Relaxed structures: SbSI

One point defect at a time was put into SbSI: Sb vacancy; Sb-on-I antisite; Li interstitial. The perfect cell has 24 atoms. Its lattice was held, and the atoms relaxed.

A neutral Sb vacancy in SbSI (Pnma), 24-atom cell, relaxed in PBE+D3(BJ) (VASP):
23
Lattice="0 -8.1126 0 8.4336 0 0 0 4.0563 10.1048" pbc="T T T"
S 7.011 -5.07 0.441
S 7.021 -1.014 0.455
Sb 0.992 -5.07 1.188
Sb 0.996 -1.014 1.254
I 3.883 -6.976 2
I 3.883 -3.164 2
I 8.341 -3.036 3.299
I 8.341 1.008 3.299
Sb 5.428 -1.014 3.928
S 2.937 -5.07 4.491
S 2.94 -1.014 4.537
S 5.724 -2.973 5.53
S 5.724 0.945 5.53
Sb 3.389 -3.097 6.128
Sb 3.389 1.069 6.128
I 0.09 -5.07 6.777
I 0.176 -1.014 6.802
I 4.268 3.042 8.394
I 4.144 -1.014 8.469
Sb 7.339 -3.043 8.81
Sb 7.339 1.015 8.81
S 1.286 -3.055 9.595
S 1.286 1.027 9.595

A neutral Sb-on-I antisite in SbSI (Pnma), 24-atom cell, relaxed in PBE+D3(BJ) (VASP):
24
Lattice="0 -8.1126 0 8.4336 0 0 0 4.0563 10.1048" pbc="T T T"
S 7.051 -5.07 0.495
S 7.004 -1.014 0.546
Sb 0.882 -5.07 1.226
Sb 0.977 -1.014 1.228
I 4.12 -7.112 1.72
I 4.12 -3.029 1.72
I 8.424 -3.1 3.462
I 8.424 1.072 3.462
Sb 5.323 -5.07 3.735
Sb 5.326 -1.014 3.738
S 2.935 -5.07 4.526
S 2.938 -1.014 4.522
S 5.613 -3.062 5.501
S 5.613 1.034 5.501
Sb 3.204 -3.039 6.242
Sb 3.204 1.011 6.242
I 0.074 -1.014 6.858
Sb 0.491 -5.07 7.258
I 4.225 -1.014 8.374
I 4.305 3.042 8.375
Sb 7.243 -3.16 8.756
Sb 7.243 1.132 8.756
S 1.233 -3.214 9.508
S 1.233 1.186 9.508

A neutral Li interstitial in SbSI (Pnma), 24-atom cell, relaxed in PBE+D3(BJ) (VASP):
25
Lattice="0 -8.1126 0 8.4336 0 0 0 4.0563 10.1048" pbc="T T T"
S 7.135 -5.046 0.511
S 7.135 -1.038 0.511
Sb 1.101 -5.021 1.227
Sb 1.101 -1.064 1.227
I 4.272 -7.098 1.815
I 4.142 -3.042 1.918
I 8.193 1.014 3.329
I 8.389 -3.042 3.374
Li 2.332 1.014 3.586
Sb 5.356 -5.035 4.025
Sb 5.356 -1.049 4.025
S 2.947 -5.1 4.769
S 2.947 -0.984 4.769
S 5.611 1.014 5.732
S 5.542 -3.042 5.755
Sb 3.133 -3.042 6.562
Sb 3.236 1.014 6.568
I 0.135 -5.063 6.822
I 0.135 -1.021 6.822
I 4.34 -1.04 8.573
I 4.34 3.068 8.573
Sb 7.411 -3.042 8.896
Sb 7.347 1.014 8.879
S 1.357 1.014 9.633
S 1.369 -3.042 9.658
